Relaxed structures from a DFT study of B on O's site in BaTiO3 (P4mm)

They can include metastable forms and reference structures, such as a clean host or a free molecule. Learned potentials proposed many of the starting structures, and made any amorphous part.

A periodic cell (BBa12O35Ti12, charge +5), relaxed in HSE06:
60
Lattice="-3.972 -7.944 -4.1134 3.972 -7.944 4.1134 -7.944 3.972 4.1134" pbc="T T T"
O -3.746 -5.914 -2.865
O -7.877 -5.951 -2.054
O -3.916 -9.978 -1.987
O -5.878 -7.839 -1.998
Ti -6.104 -6.044 -1.957
Ti -1.891 -6.019 -1.854
B -0.435 -13.873 0.044
Ba -3.918 -11.933 -0.02
Ba -3.949 -8.033 0.002
O -2.046 -5.959 -0.05
O -5.871 -5.933 -0.012
Ba -7.94 -3.999 0.004
Ba -3.935 -3.949 -0.035
O -1.805 -13.862 0.083
O -6.019 -9.944 0.141
O -9.876 -6.032 0.119
O -5.936 -1.955 0.095
O -2.003 -9.868 0.198
O -1.966 -2.044 0.152
Ti -5.87 -10.028 1.899
Ti -9.958 -6.068 1.93
Ti -5.976 -6.006 1.887
Ti -5.855 -2.059 1.888
Ti -1.925 -10.007 2.012
Ti 1.866 -6.036 1.972
O -7.838 -5.857 2.028
O -9.945 -3.884 2.026
Ti -1.987 -2.136 1.958
O -8.028 -1.954 1.994
O -5.968 -11.863 2.14
O -1.932 -11.851 2.115
O 0.022 -9.856 2.114
O -9.823 -7.899 2.14
O -5.961 -7.853 2.096
O -1.983 -7.85 2.115
Ti -2.086 -6.052 2.133
O -3.916 -5.921 2.072
O 0.07 -5.95 2.09
O -5.923 -3.899 2.055
O -1.953 -3.947 2.109
O -3.953 -1.969 2.075
O -5.922 0.047 2.07
O -4.068 -9.905 2.199
O -7.777 -9.903 2.913
Ba -3.98 -7.95 4.099
Ba 0.059 -7.987 4.089
Ba -7.879 -7.469 4.068
Ba -7.918 -3.954 4.089
Ba -3.999 -3.997 4.074
Ba -7.92 -0.081 4.088
Ba -4.003 -0.04 4.085
Ba -7.883 3.533 4.113
O -1.971 -5.964 4.151
O -5.897 -5.875 4.251
O -5.867 -1.981 4.301
Ti -2.048 -6.075 6.018
O -5.973 -7.895 6.146
Ti -5.945 -5.994 6.059
O -3.903 -6.012 6.168
O -5.867 -3.934 6.262

A periodic cell (BBa12O35Ti12, charge +4, net moment 1 μB), relaxed in HSE06:
60
Lattice="-3.972 -7.944 -4.1134 3.972 -7.944 4.1134 -7.944 3.972 4.1134" pbc="T T T"
Ti -6.144 -5.997 -2.32
O -3.94 -5.91 -2.343
O -3.957 -9.886 -2.076
O -5.978 -7.814 -2.122
Ti -1.605 -6.015 -1.616
Ba -0.175 -11.667 -0.182
Ba -4.013 -7.953 -0.14
Ba -7.975 -4 -0.082
Ba -3.995 -4.016 -0.09
O -6.019 -9.885 0.039
O -5.961 -5.935 0.026
O -2.029 -9.843 0.131
O -9.946 -5.907 0.065
O -2.026 -2.059 0.087
O -5.974 -2.011 0.088
O -2.051 -5.97 0.167
Ti -5.783 -9.961 1.827
Ti -6.035 -6.029 1.817
Ti -1.949 -9.997 1.922
Ti -9.979 -5.939 1.862
Ti -5.865 -2.104 1.878
Ti -2.042 -2.118 1.912
O -2 -11.867 2.028
O -6.069 -7.943 1.997
O -0.06 -5.959 2.048
Ti 1.699 -6.01 2.006
O -7.935 -5.887 2.017
O -5.947 0.092 2.037
O -0.011 -9.951 2.06
O -4.018 -9.918 2.081
O -9.922 -7.878 2.058
O -2.025 -7.918 2.134
O 1.995 -7.909 2.094
Ti -2.162 -6.092 2.084
O -4.009 -5.998 2.086
O -5.925 -3.957 2.057
O -9.874 -3.861 2.065
O -2.013 -3.928 2.094
O -3.972 -1.962 2.054
O -9.883 -0.085 2.081
O -7.793 -1.966 2.176
O -6.579 -9.878 3.766
Ba 3.809 -8.167 3.992
Ba -4.037 -4.01 4.047
Ba -0.048 -3.95 4.006
Ba -4.015 0.024 3.968
Ba -4.042 -7.991 4.081
Ba -0.044 -8.024 4.052
O -2.048 -5.963 4.13
O 1.978 -5.909 4.056
Ba -7.849 -4.073 4.127
Ba -7.866 0.039 4.13
O -5.982 -6.012 4.256
O -5.835 -1.969 4.347
B -6.949 -9.875 5.007
Ti -5.978 -6.086 6.035
Ti -2.08 -6.034 5.973
O -0.02 -5.881 6.084
O -2.109 -3.858 6.119
O -3.988 -5.993 6.159

A periodic cell (BBa12O35Ti12, charge +3), relaxed in HSE06:
60
Lattice="-3.972 -7.944 -4.1134 3.972 -7.944 4.1134 -7.944 3.972 4.1134" pbc="T T T"
O -3.693 -5.928 -2.548
Ti -6.123 -5.971 -2.294
O -5.926 -7.828 -2.079
O -1.952 -11.867 -2.021
O -3.953 -9.922 -2.036
O -1.93 -3.904 -1.976
O -1.885 -7.941 -1.949
Ba -0.179 -11.636 -0.086
Ba -4.03 -7.97 -0.103
Ba -7.94 -4.028 -0.054
Ba -3.995 -4.003 -0.094
Ba -0.173 -0.248 -0.051
O -5.919 -5.931 0.039
O -6.05 -9.907 0.076
O -9.951 -5.931 0.095
O -2.099 -5.948 0.12
O -5.983 -1.992 0.105
O -2.044 -2.031 0.117
O -2.06 -9.863 0.176
Ti -5.793 -10.021 1.858
Ti -6.028 -6.063 1.853
Ti -9.995 -5.998 1.883
Ti -5.899 -2.082 1.904
Ti -2.064 -2.102 1.931
O -3.959 -13.866 2.017
Ti -1.962 -9.941 1.965
O -5.96 -7.903 2.001
Ti -2.163 -6.047 2.001
O -0.057 -5.95 2.033
Ti 1.717 -6.002 2.018
O -7.9 -5.917 2.024
O -1.963 -11.904 2.067
O -4.02 -9.934 2.144
O -0.039 -9.901 2.085
O -2.038 -7.924 2.121
O 2.024 -7.846 2.124
O -3.978 -5.952 2.11
O -5.926 -3.907 2.078
O -2.015 -3.938 2.104
O -3.97 -1.947 2.073
O -5.956 0.084 2.065
O -7.857 -1.97 2.173
Ti -9.654 -2.157 2.311
O -7.072 -9.882 3.339
Ba -0.048 -3.968 4.027
Ba -4.01 0.027 3.988
Ba -4.041 -7.982 4.103
Ba -0.051 -7.997 4.068
O 1.908 -5.904 4.102
Ba -7.855 -4.044 4.131
Ba -4.047 -4.007 4.061
Ba -7.918 0.001 4.099
O -5.981 -5.971 4.24
O -2.026 -5.97 4.154
O -5.85 -1.948 4.341
B -6.746 -9.903 4.646
Ti -5.973 -6.082 6.047
Ti -2.081 -6.022 5.975
O -2 -3.927 6.13
O -3.971 -5.953 6.161

A periodic cell (BBa12O35Ti12, charge +2, net moment 1 μB), relaxed in HSE06:
60
Lattice="-3.972 -7.944 -4.1134 3.972 -7.944 4.1134 -7.944 3.972 4.1134" pbc="T T T"
O -3.278 -5.931 -2.961
Ti -6.211 -5.961 -2.195
O -2.013 -11.816 -2.022
O -3.957 -9.872 -2.001
O -5.876 -7.794 -1.991
O -7.98 -5.928 -2.02
O -1.903 -7.9 -1.887
O -1.917 -3.964 -1.894
Ti -1.692 -6.063 -1.713
Ba -0.16 -11.755 -0.157
Ba -4.001 -7.993 0.034
Ba -7.937 -3.975 -0.008
Ba -3.966 -3.954 0.039
O -2.055 -13.859 0.114
O -5.975 -9.912 0.075
O -9.949 -5.896 0.111
O -5.894 -5.936 0.096
O -2.048 -5.943 0.132
Ba 0.05 -3.953 0.067
O -2.018 -9.91 0.207
O -5.954 -1.986 0.17
O -2.014 -1.984 0.18
Ti -6.006 -9.947 1.915
Ti -9.968 -5.956 1.903
Ti -5.946 -5.958 1.909
Ti -2.039 -9.99 1.993
Ti -5.881 -1.988 1.974
Ti -1.991 -2.05 2.005
O -5.989 -11.9 2.098
O -1.914 -11.947 2.142
O -3.971 -9.958 2.135
O 0.011 -9.952 2.139
O -7.986 -9.915 2.09
O -5.961 -7.964 2.094
O 1.955 -7.9 2.114
O -3.975 -5.971 2.132
Ti -1.979 -6.044 2.083
O -7.911 -5.925 2.057
O -0.079 -5.939 2.108
O -5.914 -3.966 2.122
O -1.998 -3.909 2.134
O -3.96 -1.94 2.126
O -5.948 0.036 2.116
O -1.993 -7.926 2.151
O -7.837 -1.991 2.218
Ba 3.801 -8.094 4.017
Ba -3.999 -7.966 4.093
Ba -0.018 -7.976 4.075
Ba -4.012 -3.995 4.088
Ba -0.04 -3.956 4.055
Ba -3.988 0.002 4.094
O -2.019 -5.956 4.192
Ba -7.856 -4.061 4.184
O -5.976 -6.016 4.287
O -5.964 -1.975 4.279
B -6.307 -9.907 4.374
Ti -2.111 -5.973 6.04
Ti -6.039 -6.107 6.084
Ti -5.931 -2.054 6.081
O -3.954 -5.965 6.203

A periodic cell (BBa12O35Ti12, charge +1), relaxed in HSE06:
60
Lattice="-3.972 -7.944 -4.1134 3.972 -7.944 4.1134 -7.944 3.972 4.1134" pbc="T T T"
O -3.297 -5.927 -2.955
Ti -6.189 -5.952 -2.206
O -2.009 -11.83 -2.024
O -3.937 -9.88 -2.007
O -5.859 -7.776 -1.998
O -7.965 -5.918 -2.006
O -1.883 -7.939 -1.884
O -1.907 -3.93 -1.9
O -5.979 -9.901 0.028
Ba -4.012 -8.005 0.025
Ba -7.923 -3.977 -0.004
Ba -3.965 -3.953 0.025
Ba 0.031 -3.96 0.049
O -2.068 -13.85 0.099
O -9.941 -5.904 0.118
O -5.875 -5.931 0.092
O -2.007 -9.925 0.196
O -2.096 -5.93 0.158
O -5.954 -1.987 0.162
O -2.006 -1.974 0.17
Ti -9.977 -5.977 1.909
Ti -5.939 -5.975 1.913
Ti -5.984 -9.962 1.981
Ti -2.02 -9.982 1.976
Ti -1.984 -6.047 2.019
Ti -2.021 -2.06 2.029
Ti -5.904 -2.004 1.979
O -5.979 -11.877 2.117
O -1.904 -11.94 2.137
O -3.974 -9.962 2.134
O 0.004 -9.946 2.137
O -5.947 -7.947 2.08
O -1.996 -7.948 2.137
O 1.95 -7.892 2.114
O -7.892 -5.928 2.058
O -0.094 -5.939 2.096
O -5.899 -3.96 2.121
O -2.003 -3.912 2.127
O -3.947 -1.927 2.119
O -5.939 0.045 2.125
O -3.983 -5.973 2.152
O -7.808 -1.986 2.223
Ti -9.65 -2.134 2.297
Ba -8.067 -7.815 3.947
Ba 3.816 -8.069 4.022
Ba -3.999 -7.97 4.097
Ba -0.018 -7.97 4.071
Ba -3.998 -3.998 4.093
Ba -0.05 -3.958 4.053
Ba -3.969 -0.001 4.099
O -2.007 -5.951 4.242
Ba -7.845 -4.057 4.168
O -5.974 -6.001 4.286
O -5.965 -1.972 4.254
B -6.246 -9.901 4.378
Ti -6.024 -6.099 6.095
Ti -2.101 -5.988 6.061
Ti -5.917 -2.049 6.065
O -3.951 -5.953 6.214
O -4.039 -1.968 6.159

A periodic cell (BBa12O35Ti12, net moment 1 μB), relaxed in HSE06:
60
Lattice="-3.972 -7.944 -4.1134 3.972 -7.944 4.1134 -7.944 3.972 4.1134" pbc="T T T"
Ti -5.993 -5.971 -2.171
O -1.964 -11.896 -2.013
O -3.89 -9.915 -2.033
O -5.946 -7.919 -2.023
O -7.901 -5.938 -2.005
O -1.97 -4 -2.022
O -3.974 -5.951 -1.919
Ti -2.079 -5.972 -1.928
Ba -0.064 -11.879 -0.04
Ba -4.019 -7.974 -0.022
Ba -7.907 -4.005 -0.043
Ba -0.018 -3.951 -0.014
Ba -4.01 -3.941 -0.001
O -1.944 -13.889 0.139
O -1.948 -9.907 0.114
O -9.9 -5.942 0.121
O -5.983 -1.983 0.149
O -1.972 -2.001 0.138
O -5.954 -5.959 0.162
O -1.956 -5.963 0.17
Ti -6.068 -9.941 1.914
Ti -2.065 -9.938 1.93
Ti -9.982 -5.978 1.93
O -3.894 -9.922 2.015
Ti -6.017 -5.966 1.965
Ti -2.03 -5.972 1.993
Ti -6.048 -1.987 1.969
Ti -2.069 -2.006 2.015
O -5.947 -11.895 2.102
O -1.955 -11.893 2.11
O 0.068 -9.934 2.114
O -5.949 -7.959 2.113
O -1.946 -7.934 2.135
O 2.003 -7.937 2.108
O -3.922 -5.971 2.125
O 0.048 -5.955 2.124
O -7.895 -5.944 2.116
O -5.926 -3.978 2.122
O -1.966 -3.985 2.112
O -9.914 -3.918 2.071
O -3.931 -1.989 2.102
O -5.924 0.018 2.114
O -7.872 -1.98 2.179
B -5.934 -9.931 4.129
Ba -0.008 -7.96 4.084
Ba 3.894 -7.999 4.079
Ba -3.943 -7.914 4.085
Ba -7.945 -3.99 4.094
Ba -4.001 -3.986 4.077
Ba -0.017 -3.968 4.064
O -1.951 -1.983 4.07
Ba -3.994 0.003 4.063
O -5.963 -1.984 4.235
O -5.945 -5.973 4.26
O -1.97 -5.952 4.25
Ti -6.005 -2.005 6.034
Ti -6.022 -5.978 6.072
Ti -2.032 -5.96 6.071
O -3.969 -1.984 6.128
O -3.915 -5.964 6.226

A periodic cell (BBa12O35Ti12, charge -1, net moment 2 μB), relaxed in HSE06:
60
Lattice="-3.972 -7.944 -4.1134 3.972 -7.944 4.1134 -7.944 3.972 4.1134" pbc="T T T"
Ti -5.973 -5.967 -2.173
O -1.956 -11.912 -2.004
O -3.911 -9.932 -2.032
O -1.962 -7.973 -1.951
O -5.945 -7.916 -2.023
O -7.908 -5.95 -2.01
O -3.979 -5.951 -1.951
Ti -2.038 -5.976 -2.024
O -1.968 -3.94 -1.942
Ba -0.039 -11.88 -0.033
Ba -4.003 -7.961 -0.033
Ba -7.927 -4.005 -0.045
Ba -0.011 -3.95 -0.001
Ba -3.99 -3.949 -0.002
O -1.952 -13.883 0.131
O -1.959 -9.928 0.13
O -9.901 -5.934 0.125
O -5.95 -5.94 0.135
O -5.986 -1.988 0.14
O -1.976 -1.983 0.123
O -1.964 -5.969 0.189
Ti -2.052 -9.935 1.946
Ti -6.001 -5.977 1.942
Ti -9.978 -5.942 1.947
Ti -6.032 -9.937 1.956
O -3.923 -9.926 2.031
O -5.946 -7.924 2.044
Ti -2.021 -5.97 1.984
Ti -6.038 -1.986 1.962
Ti -2.062 -2.004 2.034
O -1.964 -11.898 2.117
O 0.038 -9.923 2.124
O -1.963 -7.949 2.133
O 2.008 -7.92 2.119
O -7.896 -5.952 2.113
O -3.942 -5.961 2.126
O 0.033 -5.957 2.128
O -5.939 -3.964 2.123
O -1.974 -3.985 2.108
O -3.95 -1.985 2.092
O -5.937 -0.001 2.115
O -7.901 -1.984 2.157
O -1.956 -1.976 4.033
B -5.946 -9.933 4.14
Ba 0 -7.959 4.091
Ba 3.914 -7.991 4.088
Ba -3.961 -7.911 4.083
Ba -7.936 -3.99 4.108
Ba -4.002 -3.978 4.077
Ba -0.013 -3.968 4.063
Ba -3.992 0.002 4.06
O -1.97 -5.97 4.234
O -5.965 -1.982 4.237
O -5.949 -5.978 4.273
Ti -5.994 -1.995 6.047
Ti -6.015 -6 6.11
Ti -2.018 -5.945 6.053
O -1.972 -3.99 6.146
O -3.961 -1.984 6.14
O -3.919 -5.959 6.224

A periodic cell (BBa12O35Ti12, charge -2, net moment 1 μB), relaxed in HSE06:
60
Lattice="-3.972 -7.944 -4.1134 3.972 -7.944 4.1134 -7.944 3.972 4.1134" pbc="T T T"
Ti -5.953 -5.961 -2.16
Ti -2.015 -5.971 -2.062
O -1.966 -11.925 -1.992
O -3.922 -9.944 -2.038
O -5.943 -7.909 -2.028
O -7.92 -5.965 -2.003
O -3.99 -5.952 -1.955
O -1.975 -8.013 -1.921
O -1.983 -3.916 -1.917
Ba -0.022 -11.874 -0.023
Ba -4.001 -7.957 -0.025
Ba -7.932 -4.008 -0.026
Ba -3.98 -3.953 0.01
Ba -0.007 -3.945 -0.001
Ba -0.051 -0.05 -0.02
O -1.964 -13.876 0.139
O -1.98 -9.934 0.141
O -9.903 -5.943 0.132
O -5.951 -5.92 0.12
O -5.989 -1.987 0.131
O -1.984 -1.977 0.083
O -1.969 -5.979 0.201
Ti -5.979 -5.991 1.946
Ti 1.948 -9.982 2.044
Ti -2.037 -9.93 1.96
O -5.942 -7.871 2.005
Ti -1.995 -5.967 1.992
Ti -9.959 -5.924 1.961
Ti -6.03 -1.982 1.957
O -1.975 -11.897 2.121
Ti -5.993 -9.932 2.074
O -3.945 -9.927 2.055
O 0.011 -9.917 2.128
O -1.979 -7.963 2.132
O 1.997 -7.904 2.128
O -7.908 -5.952 2.117
O 0.012 -5.958 2.132
O -3.956 -5.949 2.134
O -1.977 -3.989 2.099
O -5.942 -3.945 2.13
O -3.957 -1.987 2.08
Ti -2.045 -2.002 2.081
O -5.94 -0.023 2.121
O -7.914 -1.985 2.155
O -1.97 -1.977 3.974
B -5.955 -9.938 4.146
Ba 0.012 -7.96 4.104
Ba -3.979 -7.899 4.103
Ba -7.925 -3.995 4.11
Ba -3.999 -3.979 4.095
Ba -0.008 -3.966 4.074
Ba -3.981 -0.002 4.074
O -1.964 -5.994 4.215
O -5.963 -1.98 4.248
O -5.958 -5.966 4.288
Ti -2.001 -5.923 6.047
O -1.968 -4.046 6.099
Ti -5.956 -1.987 6.066
O -3.928 -5.965 6.225
O -3.972 -1.984 6.166

A periodic cell (BBa12O35Ti12, charge -3), relaxed in HSE06:
60
Lattice="-3.972 -7.944 -4.1134 3.972 -7.944 4.1134 -7.944 3.972 4.1134" pbc="T T T"
Ti -5.927 -5.959 -2.157
O -1.979 -11.934 -2.002
O -3.921 -9.941 -2.049
O -5.958 -7.912 -2.041
O -7.948 -5.963 -1.996
O -1.977 -8.018 -1.937
O -4.045 -5.953 -1.929
O -1.98 -3.916 -1.935
Ba -4.001 -7.957 -0.025
Ba -7.93 -3.995 -0.023
Ba -3.982 -3.952 0.006
Ba -0.009 -3.945 0
O -1.978 -13.876 0.133
O -1.97 -9.922 0.108
O -9.903 -5.951 0.129
O -5.954 -5.94 0.127
O -5.984 -1.989 0.125
O -1.994 -1.987 0.054
O -1.984 -5.984 0.203
Ti -2.05 -9.931 1.945
O -3.905 -9.929 1.999
O -5.948 -7.881 2.019
Ti -5.963 -5.995 1.955
Ti -1.973 -5.969 1.984
Ti -9.955 -5.921 1.967
Ti -9.944 -1.995 1.982
Ti -6.028 -1.981 1.976
O -1.98 -11.897 2.11
Ti 1.949 -9.981 2.05
O 0.02 -9.921 2.119
O -1.975 -7.963 2.127
O 1.989 -7.896 2.112
O -7.912 -5.955 2.117
O -3.969 -5.952 2.134
O -0.013 -5.957 2.125
O -5.941 -3.951 2.131
O -1.983 -3.99 2.087
O -3.951 -1.987 2.069
Ti -2.047 -2 2.088
O -5.942 -0.021 2.122
Ti -5.986 -9.933 2.159
O -7.89 -1.989 2.161
O -1.967 -1.975 3.932
B -5.954 -9.937 4.12
Ba 0.012 -7.965 4.098
Ba 3.927 -7.983 4.092
Ba -7.957 -7.911 4.092
Ba -3.971 -7.913 4.101
Ba -7.923 -3.995 4.114
Ba -3.987 -3.98 4.094
Ba -0.007 -3.962 4.071
Ba -3.973 -0.001 4.078
O -1.957 -5.975 4.223
O -5.971 -1.979 4.204
O -5.951 -5.958 4.279
Ti -5.926 -1.985 6.043
Ti -1.977 -5.918 6.053
O -1.978 -4.034 6.113
O -4.026 -1.982 6.112
O -3.933 -5.963 6.224

A periodic cell (BBa12O35Ti12, net moment 3 μB), relaxed in HSE06:
60
Lattice="-3.972 -7.944 -4.1134 3.972 -7.944 4.1134 -7.944 3.972 4.1134" pbc="T T T"
Ti -5.981 -5.977 -2.171
O -1.961 -11.91 -2.003
O -3.926 -9.932 -2.018
O -5.943 -7.932 -2.011
Ti -2.033 -5.972 -1.953
O -7.906 -5.95 -2.009
O -1.965 -7.967 -1.943
O -3.969 -5.954 -1.942
O -1.966 -3.938 -1.941
Ba -0.06 -11.883 -0.034
O -5.944 -9.929 0.02
Ba -3.997 -7.955 -0.03
Ba -7.915 -4.018 -0.034
Ba -4.009 -3.954 -0.013
O -1.957 -13.896 0.137
O -1.977 -9.931 0.144
O -5.954 -5.957 0.147
O -1.972 -5.96 0.133
O -9.914 -5.932 0.133
O -5.976 -1.98 0.143
O -1.982 -1.979 0.135
Ti -6.018 -9.938 1.838
Ti -2.056 -9.943 1.949
Ti -6.014 -5.979 1.949
Ti -9.986 -5.948 1.949
Ti -2.031 -5.966 1.976
Ti -6.027 -1.989 1.957
Ti -2.056 -2.001 1.957
O -5.933 -11.905 2.061
O -1.969 -11.898 2.12
O -7.901 -9.93 2.052
O -3.94 -9.923 2.065
O 0.038 -9.922 2.114
O -5.935 -7.948 2.074
O -1.964 -7.929 2.122
O 2.008 -7.926 2.112
O -7.896 -5.961 2.114
O -3.922 -5.959 2.114
O 0.039 -5.954 2.106
O -5.937 -3.969 2.118
O -1.967 -3.974 2.105
O -3.938 -1.986 2.102
O -5.935 0.013 2.108
O -7.895 -1.981 2.161
Ba 3.913 -7.987 4.076
Ba -3.946 -7.903 4.088
Ba -0.012 -7.947 4.079
Ba -7.942 -3.994 4.1
Ba -4.011 -3.989 4.069
Ba 0.001 -3.985 4.061
Ba -7.942 0.02 4.096
Ba -4.006 0.014 4.059
B -5.953 -9.932 4.175
O -1.968 -5.955 4.226
O -5.95 -1.982 4.242
O -5.95 -5.981 4.257
Ti -5.997 -1.999 6.047
Ti -6.018 -5.993 6.075
Ti -2.022 -5.947 6.05
O -3.915 -5.95 6.216

A periodic cell (BBa12O35Ti12, charge +5), relaxed in DD-RSH-CAM:
60
Lattice="-3.972 -7.944 -4.1134 3.972 -7.944 4.1134 -7.944 3.972 4.1134" pbc="T T T"
O -3.684 -5.913 -2.873
O -3.92 -9.977 -1.986
O -5.888 -7.818 -2
Ti -6.125 -6.036 -1.961
Ti -1.879 -6.023 -1.842
Ba -3.92 -11.929 -0.026
Ba -3.948 -8.041 0.002
O -2.034 -5.96 -0.045
O -5.886 -5.927 -0.024
Ba -7.948 -4.001 0.005
Ba -3.932 -3.951 -0.038
O -1.747 -13.859 0.098
B -0.383 -13.873 0.053
O -6.025 -9.946 0.131
O -9.88 -6.032 0.141
O -5.939 -1.957 0.081
O -2.003 -9.873 0.211
O -1.969 -2.041 0.166
Ti -5.876 -10.042 1.887
Ti -9.956 -6.068 1.937
Ti -5.976 -6.005 1.86
Ti -5.858 -2.057 1.863
O -3.916 -13.895 2.042
Ti -1.919 -10.009 2.014
Ti 1.853 -6.038 1.989
O -7.835 -5.859 2.026
O -9.934 -3.881 2.048
O -5.927 -3.89 2.042
Ti -1.991 -2.143 1.963
O -8.027 -1.956 1.998
O -5.968 -11.871 2.117
O -1.944 -11.854 2.116
O 1.983 -11.859 2.056
O 0.014 -9.865 2.118
O -9.83 -7.893 2.148
O -5.959 -7.835 2.068
O -1.994 -7.846 2.114
Ti -2.094 -6.054 2.123
O -3.922 -5.922 2.061
O 0.066 -5.95 2.109
O -1.961 -3.947 2.107
O -3.962 -1.972 2.065
O -5.928 0.048 2.057
O -4.086 -9.911 2.193
O 2.068 -7.9 2.165
O -7.737 -9.904 2.926
Ba -3.994 -7.95 4.091
Ba 0.051 -7.993 4.087
Ba -7.876 -7.463 4.063
O -1.991 -5.97 4.142
Ba -7.909 -3.961 4.097
Ba -4.014 -3.998 4.064
Ba -7.912 -0.071 4.091
Ba -4.015 -0.043 4.077
Ba -7.889 3.525 4.116
O -5.901 -5.876 4.283
O -5.865 -1.981 4.332
Ti -2.054 -6.076 5.995
Ti -5.937 -6.001 6.074
O -3.902 -6.008 6.169

A periodic cell (BBa12O35Ti12, charge +4, net moment 1 μB), relaxed in DD-RSH-CAM:
60
Lattice="-3.972 -7.944 -4.1134 3.972 -7.944 4.1134 -7.944 3.972 4.1134" pbc="T T T"
O -3.934 -5.909 -2.364
Ti -6.157 -5.985 -2.333
O -3.959 -9.876 -2.078
O -5.986 -7.79 -2.13
O -1.989 -11.831 -2.046
Ti -1.601 -6.019 -1.615
Ba -4.014 -7.952 -0.152
Ba -7.973 -4.011 -0.088
Ba -3.995 -4.025 -0.095
O -6.012 -9.882 0.042
O -5.965 -5.939 0.031
O -2.024 -9.847 0.141
O -9.944 -5.904 0.072
O -2.027 -2.057 0.097
O -5.975 -2.019 0.089
O -2.052 -5.974 0.171
Ti -5.765 -9.954 1.822
Ti -6.03 -6.033 1.809
Ti -1.946 -9.999 1.924
Ti -9.98 -5.943 1.858
Ti -5.87 -2.114 1.869
Ti -2.045 -2.121 1.918
O -2.001 -11.871 2.019
O -6.06 -7.944 1.996
Ti 1.683 -6.021 2.023
O -7.928 -5.895 2.018
O -5.95 0.105 2.027
O -0.013 -9.963 2.063
O -4.007 -9.919 2.078
O -2.027 -7.919 2.132
O 1.979 -7.905 2.109
Ti -2.159 -6.1 2.073
O -4.011 -6.001 2.083
O -0.076 -5.962 2.054
O -5.924 -3.957 2.053
O -9.86 -3.862 2.075
O -2.022 -3.919 2.092
O -3.976 -1.963 2.052
O -9.869 -0.078 2.099
O -7.782 -1.969 2.179
O -6.548 -9.876 3.778
Ba -8.115 -7.697 3.924
Ba 3.812 -8.17 3.993
O 1.97 -5.902 4.049
Ba -4.047 -4.007 4.049
Ba -0.053 -3.944 3.994
Ba -4.019 0.019 3.964
Ba -4.039 -7.989 4.079
Ba -0.048 -8.036 4.052
O -2.057 -5.962 4.123
Ba -7.845 -4.079 4.128
Ba -7.858 0.039 4.133
O -5.981 -6.018 4.278
O -5.835 -1.965 4.383
B -6.943 -9.877 5.001
Ti -5.977 -6.099 6.049
Ti -2.085 -6.033 5.957
O -0.032 -5.878 6.071
O -2.107 -3.841 6.11
O -3.989 -5.985 6.161

A periodic cell (BBa12O35Ti12, charge +3), relaxed in DD-RSH-CAM:
60
Lattice="-3.972 -7.944 -4.1134 3.972 -7.944 4.1134 -7.944 3.972 4.1134" pbc="T T T"
O -3.644 -5.929 -2.568
Ti -6.16 -5.96 -2.294
O -5.936 -7.794 -2.083
O -1.967 -11.857 -2.013
O -3.959 -9.912 -2.036
O -1.914 -3.898 -1.955
O -1.868 -7.952 -1.933
Ba -0.177 -11.649 -0.091
Ba -4.026 -7.963 -0.122
Ba -7.947 -4.027 -0.052
Ba -3.991 -4.017 -0.102
Ba -0.18 -0.233 -0.054
O -5.935 -5.927 0.035
O -2.094 -5.957 0.129
O -9.952 -5.92 0.11
O -5.989 -1.996 0.105
O -2.047 -2.025 0.133
O -2.058 -9.872 0.186
Ti -5.778 -10.016 1.837
Ti -6.024 -6.061 1.836
Ti -9.992 -5.994 1.885
Ti -5.9 -2.089 1.892
Ti -2.067 -2.114 1.942
Ti -1.959 -9.949 1.964
O -5.956 -7.899 1.978
Ti -2.16 -6.066 2.004
O -0.074 -5.952 2.04
Ti 1.7 -6.002 2.034
O -7.899 -5.931 2.025
O -1.968 -11.906 2.063
O -4.015 -9.937 2.13
O -0.04 -9.916 2.093
O -2.043 -7.926 2.119
O 2.002 -7.842 2.136
O -3.987 -5.959 2.095
O -5.928 -3.911 2.075
O -2.026 -3.931 2.097
O -3.977 -1.947 2.072
O -5.963 0.094 2.053
O -7.839 -1.978 2.192
Ti -9.642 -2.165 2.325
O -7.005 -9.878 3.344
Ba -0.049 -3.967 4.011
Ba -4.022 0.025 3.988
Ba -4.049 -7.981 4.101
Ba -0.053 -8.003 4.071
O -2.041 -5.97 4.147
O 1.907 -5.894 4.103
Ba -7.853 -4.059 4.132
Ba -4.059 -4.012 4.056
Ba -7.911 0.007 4.099
O -2.075 -1.961 4.17
O -5.98 -5.982 4.268
O -5.849 -1.948 4.375
B -6.693 -9.904 4.649
Ti -2.089 -6.016 5.962
Ti -5.965 -6.086 6.066
O -0.014 -5.912 6.124
O -2.001 -3.92 6.099
O -3.972 -5.938 6.165

A periodic cell (BBa12O35Ti12, charge +2, net moment 1 μB), relaxed in DD-RSH-CAM:
60
Lattice="-3.972 -7.944 -4.1134 3.972 -7.944 4.1134 -7.944 3.972 4.1134" pbc="T T T"
O -3.259 -5.929 -2.944
Ti -6.219 -5.958 -2.202
O -2.01 -11.801 -2.017
O -3.961 -9.864 -2
O -5.885 -7.77 -1.993
O -1.888 -7.904 -1.872
O -1.904 -3.957 -1.882
Ti -1.684 -6.079 -1.707
Ba -4.007 -7.997 0.031
Ba -7.94 -3.976 -0.009
Ba -3.971 -3.962 0.035
O -2.05 -13.849 0.111
O -5.978 -9.906 0.068
O -9.949 -5.886 0.137
O -5.908 -5.93 0.095
O -2.043 -5.947 0.144
Ba 0.057 -3.954 0.068
O -2.011 -9.914 0.214
O -5.96 -1.99 0.168
O -2.013 -1.981 0.181
Ti -6.022 -9.954 1.899
Ti -9.966 -5.957 1.915
Ti -5.953 -5.963 1.896
Ti 1.913 -10.096 1.984
Ti -2.051 -10.001 1.985
Ti -2 -2.067 2
Ti -5.885 -1.994 1.965
O -4.02 -13.863 2.088
O -5.99 -11.884 2.081
O -1.927 -11.939 2.14
O -3.966 -9.954 2.13
O 0.017 -9.962 2.145
O -7.982 -9.907 2.08
O -5.958 -7.956 2.073
O -1.991 -7.923 2.148
O 1.959 -7.881 2.12
Ti -1.975 -6.063 2.08
O -3.975 -5.974 2.114
O -7.904 -5.923 2.061
O -0.083 -5.941 2.115
O -5.914 -3.968 2.116
O -2.002 -3.899 2.128
O -3.968 -1.943 2.124
O -5.953 0.041 2.109
O -7.829 -1.996 2.231
Ba 3.8 -8.095 4.017
Ba -8.095 -7.781 3.952
Ba -0.043 -3.958 4.049
Ba -4.001 -7.961 4.081
Ba -0.014 -7.984 4.078
Ba -4.018 -4.006 4.078
Ba -3.996 0.006 4.091
O -2.024 -5.959 4.202
Ba -7.841 -4.075 4.192
O -5.971 -6.021 4.308
O -5.96 -1.97 4.289
B -6.306 -9.903 4.385
Ti -2.111 -5.978 6.033
Ti -5.935 -2.06 6.079
O -3.95 -5.959 6.21
